Relaxed structures: Pt3Te4

In Pt3Te4, one Pt atom in 12 (next to 6 Te) was replaced by In or Au. All runs used one cell of 28 atoms, in which the atoms and the lattice relaxed.

In substituting for Pt (next to 6 Te) in Pt3Te4 (R-3m), 1 in 12, relaxed in r2SCAN:
{"group": "R-3m", "cell": {"a": 8.064, "c": 37.254}, "sites": [["In", "3a", 0, 0, 0], ["Pt", "6c", 0, 0, 0.1463], ["Pt", "9e", 0, 0.5, 0], ["Pt", "18h", 0.0016, 0.5008, 0.8528], ["Te", "6c", 0, 0, 0.2965], ["Te", "6c", 0, 0, 0.4491], ["Te", "18h", 0.0012, 0.5006, 0.4478], ["Te", "18h", 0.0222, 0.5111, 0.2932]]}

In substituting for Pt (next to 6 Te) in Pt3Te4 (R-3m), 1 in 12, relaxed in PBEsol:
{"group": "R-3m", "cell": {"a": 8.04, "c": 35.411}, "sites": [["In", "3a", 0, 0, 0], ["Pt", "6c", 0, 0, 0.1457], ["Pt", "9e", 0, 0.5, 0], ["Pt", "18h", 0.0026, 0.5013, 0.8531], ["Te", "6c", 0, 0, 0.2946], ["Te", "6c", 0, 0, 0.4473], ["Te", "18h", 0.0017, 0.5008, 0.4457], ["Te", "18h", 0.023, 0.5115, 0.2917]]}

In substituting for Pt (next to 6 Te) in Pt3Te4 (R-3m), 1 in 12, relaxed in r2SCAN+D3(BJ)-ATM:
{"group": "R-3m", "cell": {"a": 8.043, "c": 36.458}, "sites": [["In", "3a", 0, 0, 0], ["Pt", "6c", 0, 0, 0.1459], ["Pt", "9e", 0, 0.5, 0], ["Pt", "18h", 0.002, 0.501, 0.8531], ["Te", "6c", 0, 0, 0.2956], ["Te", "6c", 0, 0, 0.4482], ["Te", "18h", 0.0014, 0.5007, 0.4467], ["Te", "18h", 0.0219, 0.5109, 0.2925]]}

Au substituting for Pt (next to 6 Te) in Pt3Te4 (R-3m), 1 in 12, relaxed in r2SCAN:
{"group": "R-3m", "cell": {"a": 8.041, "c": 36.772}, "sites": [["Au", "3a", 0, 0, 0], ["Pt", "6c", 0, 0, 0.1465], ["Pt", "9e", 0, 0.5, 0], ["Pt", "18h", 0.0007, 0.5003, 0.8533], ["Te", "6c", 0, 0, 0.2954], ["Te", "6c", 0, 0, 0.4472], ["Te", "18h", 0.0002, 0.5001, 0.4471], ["Te", "18h", 0.0105, 0.5053, 0.2948]]}

Au substituting for Pt (next to 6 Te) in Pt3Te4 (R-3m), 1 in 12, relaxed in PBEsol:
{"group": "R-3m", "cell": {"a": 8.018, "c": 35.025}, "sites": [["Au", "3a", 0, 0, 0], ["Pt", "6c", 0, 0, 0.1461], ["Pt", "9e", 0, 0.5, 0], ["Pt", "18h", 0.0009, 0.5004, 0.8536], ["Te", "6c", 0, 0, 0.294], ["Te", "6c", 0, 0, 0.4453], ["Te", "18h", 0.0003, 0.5002, 0.4451], ["Te", "18h", 0.0101, 0.5051, 0.2934]]}

Au substituting for Pt (next to 6 Te) in Pt3Te4 (R-3m), 1 in 12, relaxed in r2SCAN+D3(BJ)-ATM:
{"group": "R-3m", "cell": {"a": 8.021, "c": 35.96}, "sites": [["Au", "3a", 0, 0, 0], ["Pt", "6c", 0, 0, 0.1461], ["Pt", "9e", 0, 0.5, 0], ["Pt", "18h", 0.0007, 0.5003, 0.8536], ["Te", "6c", 0, 0, 0.2947], ["Te", "6c", 0, 0, 0.4461], ["Te", "18h", 0.0002, 0.5001, 0.446], ["Te", "18h", 0.0102, 0.5051, 0.294]]}
